Computed properties of AlB6N7 (R3)

The starting structure is that of BN (R3m), with 1/7 of the B replaced by Al in one ordered arrangement.

HSE06: hybrid DFT (VASP), gave the structure
r2SCAN: meta-GGA DFT (VASP), relaxed for itself
PET-OMat-S: machine-learned potential, relaxed for itself
SCAN: meta-GGA DFT (VASP), at the HSE06 geometry

Computing times, on virtual CPUs of a shared Intel Xeon server
Method | k-points | One run
HSE06 (VASP) | 3×3×3 | 2.9 min on 2 CPUs
r2SCAN (VASP) | 5×5×5 | 1.9 min on 1 CPU
SCAN (VASP) | 5×5×5 | 2.8 min on 1 CPU
TASK (VASP) | 5×5×5 | 81 s on 1 CPU
r2SCANh (VASP) | 3×3×3 | 1.7 min on 2 CPUs
HSE06+BSE (VASP) | 6×6×6 | 13 min on 16 CPUs
PET-OMat-S | n/a | under 1 s on 1 CPU
One run is the wall time to compute the 14-atom cell from scratch, at fixed geometry with those k-points, plus any analysis of its bands, orbitals and charges, which differs between methods. Semilocal runs correct the energies, forces and stresses of HSE06 (VASP) for a coarse k-mesh, and a single run's time leaves them out. The time of a method with +BSE in its name includes its semilocal bands and screening, but not the run whose gap it borrows.

The HSE06 k-mesh is coarse, which can put its gap about 0.05 eV off.

The crystal is trigonal (R3). Its primitive cell in fractional coordinates:
a, b, c = 5.173, 5.173, 5.173 Å; α, β, γ = 81.1°, 81.1°, 81.1°
B 0.4317 0.8583 0.6987
B 0.8583 0.6987 0.4317
B 0.2718 0.5578 0.1288
B 0.6987 0.4317 0.8583
B 0.1288 0.2718 0.5578
B 0.5578 0.1288 0.2718
N 0.2794 0.2794 0.2794
N 0.7467 0.2293 0.073
N 0.2293 0.073 0.7467
N 0.6184 0.8909 0.4595
N 0.073 0.7467 0.2293
N 0.4595 0.6184 0.8909
N 0.8909 0.4595 0.6184
Al 0.0828 0.0828 0.0828

Al has 4 N at 1.79 to 2.02 Å; B has 3 N at 1.40 to 1.53 Å.

Property | Method and value
Band gap (eV) | HSE06 gives 5.35, r2SCAN gives 4.52, SCAN gives 4.51
Formation energy (eV/atom) | HSE06 gives −1.252, r2SCAN gives −1.312, PET-OMat-S gives −1.202
Volume per atom (Å³) | HSE06 gives 9.57, r2SCAN gives 9.41, PET-OMat-S gives 9.79
Bulk modulus (GPa) | PET-OMat-S gives 127
Harmonic-mean electron mass (m_e) | r2SCAN gives 0.797

In HSE06 the gap is nearly direct. Excitons were added by the Bethe-Salpeter equation (HSE06+BSE, in VASP), on r2SCAN bands moved rigidly to the gap of HSE06. In tests, such excitons' binding energies lay 10 to 90% above those of published calculations. The ions are held still. In a polar crystal their screening weakens the real binding, at times severalfold if it is well under 1 eV. The equation's k-mesh and limited bands can put its refractive index 5% off, or 10% near the absorption edge. HSE06's gap is often 1 to 3 eV too narrow in a wide-gap crystal, and about 1 eV in a thin film, which puts the excitons too low by as much, and an index up to 15% too high. In HSE06+BSE, the lowest direct exciton's binding energy is 0.94 eV, the lowest bright exciton's energy is 4.46 eV and the mean refractive index at 589 nm is 2.09. The binding energy counts from the smallest direct gap, and that exciton is dark or weak.

At 0 K, PET-OMat-S finds no imaginary vibration at the zone centre.